Relaxed structures: Ta2GeSi3

Films of Ta2GeSi3 with (010) faces were cut to different thicknesses. Each has the bulk's composition, and bare surfaces. Indices refer to the conventional cell of the ordered crystal (Amm2). On the tetragonal axes of the simpler crystal in which Si and Ge aren't told apart, (010) is of the type {110}. The in-plane lattice was held at the bulk's, and all atoms relaxed.

The (010) surface of Ta2GeSi3 (Amm2), 4.6 Å film, relaxed in PBEsol (VASP):
12
Lattice="8.2211 0 0 0 4.6454 0 0 0 15.3231" pbc="T T F"
Ge 1.539 0 6.165
Si 6.671 0 6.42
Si 2.631 2.323 6.533
Si 5.592 2.323 6.497
Ta 8.21 2.323 6.721
Ta 4.131 0 6.887
Ta 0.021 0 8.436
Ta 4.099 2.323 8.602
Si 1.481 2.323 8.826
Si 6.741 2.323 8.791
Si 2.56 0 8.903
Ge 5.65 0 9.158

The (010) surface of Ta2GeSi3 (Amm2), 7.0 Å film, relaxed in PBEsol (VASP):
18
Lattice="8.2211 0 0 0 4.6454 0 0 0 17.6462" pbc="T T F"
Ge 1.34 0 6.342
Si 6.842 0 6.533
Si 2.777 2.323 6.546
Si 5.471 2.323 6.539
Ta 4.115 0 6.575
Ta 8.189 2.323 6.598
Ta 0.038 0 8.823
Si 2.757 0 8.823
Ge 5.483 0 8.823
Si 1.345 2.323 8.823
Ta 4.102 2.323 8.823
Si 6.906 2.323 8.823
Ta 8.189 2.323 11.048
Ta 4.115 0 11.071
Si 6.842 0 11.113
Si 2.777 2.323 11.1
Si 5.471 2.323 11.107
Ge 1.34 0 11.304

The (010) surface of Ta2GeSi3 (Amm2), 9.3 Å film, relaxed in PBEsol (VASP):
24
Lattice="8.2211 0 0 0 4.6454 0 0 0 19.9693" pbc="T T F"
Ge 1.294 0 6.272
Ta 4.132 0 6.5
Si 6.808 0 6.5
Si 2.83 2.323 6.58
Si 5.472 2.323 6.624
Ta 8.182 2.323 6.602
Ta 0.013 0 8.773
Si 2.763 0 8.756
Ge 5.481 0 8.829
Si 1.38 2.323 8.782
Si 6.865 2.323 8.831
Ta 4.106 2.323 8.893
Ge 1.37 0 11.141
Si 2.755 2.323 11.138
Ta 8.217 2.323 11.077
Ta 4.124 0 11.196
Si 6.873 0 11.214
Si 5.49 2.323 11.187
Si 1.362 2.323 13.346
Ta 4.071 2.323 13.367
Si 6.941 2.323 13.39
Ta 0.021 0 13.469
Si 2.697 0 13.47
Ge 5.404 0 13.697
